Relaxed structures: Ti3Sn

In Ti3Sn, a fraction x of the Sn atoms was replaced by Pb. Every composition used one cell of 16 atoms with 4 of these sites, and the atoms and the lattice relaxed.

Ti3Sn (Cmcm), relaxed in r2SCAN+rVV10:
{"group": "Cmcm", "cell": {"a": 5.713, "b": 10.466, "c": 4.722}, "sites": [["Sn", "4c", 0, 0.3326, 0.75], ["Ti", "4c", 0, 0.1792, 0.25], ["Ti", "8g", 0.2417, 0.073, 0.75]]}

Ti12Sn3Pb (Imm2), relaxed in PBEsol:
{"group": "Imm2", "cell": {"a": 5.713, "b": 9.411, "c": 10.401}, "sites": [["Pb", "2b", 0, 0.5, 0.3326], ["Sn", "2a", 0, 0, 0.3325], ["Sn", "4d", 0, 0.2492, 0.6673], ["Ti", "2a", 0, 0, 0.8234], ["Ti", "2b", 0, 0.5, 0.8219], ["Ti", "4c", 0.2393, 0, 0.0758], ["Ti", "4c", 0.2423, 0.5, 0.0716], ["Ti", "4d", 0, 0.2481, 0.176], ["Ti", "8e", 0.2395, 0.2519, 0.927]]}

Ti12Sn3Pb (Imm2), relaxed in r2SCAN+rVV10:
{"group": "Imm2", "cell": {"a": 5.729, "b": 9.473, "c": 10.486}, "sites": [["Pb", "2b", 0, 0.5, 0.3325], ["Sn", "2a", 0, 0, 0.3323], ["Sn", "4d", 0, 0.2494, 0.6674], ["Ti", "2a", 0, 0, 0.8214], ["Ti", "2b", 0, 0.5, 0.8203], ["Ti", "4c", 0.2397, 0, 0.0752], ["Ti", "4c", 0.243, 0.5, 0.0712], ["Ti", "4d", 0, 0.2482, 0.178], ["Ti", "8e", 0.2401, 0.2519, 0.9275]]}

Ti6SnPb (Amm2), relaxed in PBEsol:
{"group": "Amm2", "cell": {"a": 4.716, "b": 5.731, "c": 10.435}, "sites": [["Pb", "2a", 0, 0, 0.6676], ["Sn", "2b", 0.5, 0, 0.3326], ["Ti", "2a", 0, 0, 0.1774], ["Ti", "2b", 0.5, 0, 0.8255], ["Ti", "4d", 0, 0.2405, 0.9263], ["Ti", "4e", 0.5, 0.2375, 0.0721]]}

Ti6SnPb (Amm2), relaxed in r2SCAN+rVV10:
{"group": "Amm2", "cell": {"a": 4.747, "b": 5.744, "c": 10.514}, "sites": [["Pb", "2a", 0, 0, 0.6677], ["Sn", "2b", 0.5, 0, 0.3326], ["Ti", "2a", 0, 0, 0.1793], ["Ti", "2b", 0.5, 0, 0.8233], ["Ti", "4d", 0, 0.241, 0.9268], ["Ti", "4e", 0.5, 0.2383, 0.0718]]}

Ti12SnPb3 (Imm2), relaxed in PBEsol:
{"group": "Imm2", "cell": {"a": 5.75, "b": 9.459, "c": 10.454}, "sites": [["Pb", "2a", 0, 0, 0.3326], ["Pb", "4d", 0, 0.2513, 0.6676], ["Sn", "2b", 0, 0.5, 0.3324], ["Ti", "2a", 0, 0, 0.8242], ["Ti", "2b", 0, 0.5, 0.8272], ["Ti", "4c", 0.2355, 0.5, 0.0749], ["Ti", "4c", 0.2385, 0, 0.0697], ["Ti", "4d", 0, 0.2521, 0.1758], ["Ti", "8e", 0.2387, 0.248, 0.9269]]}

Ti12SnPb3 (Imm2), relaxed in r2SCAN+rVV10:
{"group": "Imm2", "cell": {"a": 5.76, "b": 9.522, "c": 10.535}, "sites": [["Pb", "2b", 0, 0.5, 0.6674], ["Pb", "4d", 0, 0.249, 0.3324], ["Sn", "2a", 0, 0, 0.6677], ["Ti", "2a", 0, 0, 0.1755], ["Ti", "2b", 0, 0.5, 0.1778], ["Ti", "4c", 0.2361, 0, 0.9256], ["Ti", "4c", 0.2395, 0.5, 0.9304], ["Ti", "4d", 0, 0.248, 0.822], ["Ti", "8e", 0.2393, 0.252, 0.0727]]}

Ti3Pb (Cmcm), relaxed in r2SCAN+rVV10:
{"group": "Cmcm", "cell": {"a": 5.776, "b": 10.565, "c": 4.771}, "sites": [["Pb", "4c", 0, 0.3323, 0.75], ["Ti", "4c", 0, 0.1768, 0.25], ["Ti", "8g", 0.2374, 0.072, 0.75]]}
